Relaxed structures: Au9AgIn2

One point defect at a time was put into Au9AgIn2: Au vacancy (site 3 of 4); Ag interstitial. The perfect cell has 24 atoms. Its lattice was held, and the atoms relaxed.

A neutral Au vacancy (site 3 of 4) in Au9AgIn2 (P4/mmm), 24-atom cell, relaxed in r2SCAN:
{"group": "I4mm", "cell": {"a": 5.941, "c": 24.576}, "sites": [["Ag", "4b", 0, 0.5, 0.0012], ["Au", "2a", 0, 0, 0.0009], ["Au", "2a", 0, 0, 0.332], ["Au", "2a", 0, 0, 0.5002], ["Au", "2a", 0, 0, 0.6661], ["Au", "2a", 0, 0, 0.8346], ["Au", "8c", 0.2463, 0.2463, 0.0836], ["Au", "8c", 0.2466, 0.2466, 0.2477], ["Au", "8c", 0.2494, 0.2494, 0.4185], ["In", "4b", 0, 0.5, 0.1648], ["In", "4b", 0, 0.5, 0.3343]]}

A neutral Au vacancy (site 3 of 4) in Au9AgIn2 (P4/mmm), 24-atom cell, relaxed in PBEsol:
{"group": "I4mm", "cell": {"a": 5.878, "c": 24.405}, "sites": [["Ag", "4b", 0, 0.5, 0.0011], ["Au", "2a", 0, 0, 0.0008], ["Au", "2a", 0, 0, 0.3323], ["Au", "2a", 0, 0, 0.5], ["Au", "2a", 0, 0, 0.6658], ["Au", "2a", 0, 0, 0.8349], ["Au", "8c", 0.2471, 0.2471, 0.083], ["Au", "8c", 0.2474, 0.2474, 0.2481], ["Au", "8c", 0.2494, 0.2494, 0.4187], ["In", "4b", 0, 0.5, 0.1646], ["In", "4b", 0, 0.5, 0.3345]]}

A neutral Ag interstitial in Au9AgIn2 (P4/mmm), 24-atom cell, relaxed in r2SCAN:
25
Lattice="-4.2011 4.2011 0 -4.2011 -4.2011 0 4.2011 0 12.2881" pbc="T T T"
Au -6.333 2.057 0.002
Au -2.069 2.057 0.002
Ag -4.201 4.181 0.049
Au -4.201 1.807 1.715
Au -6.156 -0.157 1.932
Au -2.246 -0.157 1.932
Au -4.201 -2.193 2.082
In 0 -0.467 3.356
Au -1.908 -2.345 3.938
Au -2.293 1.856 3.938
In -4.201 -0.252 4.265
Ag 0 1.2 5.14
Au 0 -1.656 5.98
Au -1.944 -3.938 6.306
Au -2.257 0.263 6.306
Au -4.201 -1.518 7.104
Au -1.86 -1.869 8.326
In 0 0.194 8.258
Au -2.341 2.332 8.326
In -4.201 0.412 8.659
Au -2.062 0.072 10.348
Au 2.062 0.072 10.348
Au 0 2.177 10.31
Au 0 -1.972 10.478
Ag 0 -0.055 12.212

A neutral Ag interstitial in Au9AgIn2 (P4/mmm), 24-atom cell, relaxed in PBEsol:
25
Lattice="-4.1566 4.1566 0 -4.1566 -4.1566 0 4.1566 0 12.2027" pbc="T T T"
Au -6.26 2.047 0.001
Au -2.054 2.047 0.001
Ag -4.157 4.137 0.043
Au -4.157 1.799 1.717
Au -6.106 -0.133 1.908
Au -2.207 -0.133 1.908
Au -4.157 -2.159 2.043
In 0 -0.452 3.352
Au -1.906 -2.291 3.904
Au -2.251 1.866 3.904
In -4.157 -0.23 4.212
Ag 0 1.199 5.105
Au 0 -1.703 5.966
Au -1.944 -3.93 6.249
Au -2.213 0.227 6.249
Au -4.157 -1.504 7.05
In 0 0.169 8.194
Au -1.869 -1.874 8.297
Au -2.287 2.283 8.297
In -4.157 0.409 8.588
Au 0 2.152 10.233
Au -2.044 0.072 10.285
Au 2.044 0.072 10.285
Au 0 -1.948 10.406
Ag 0 -0.045 12.133
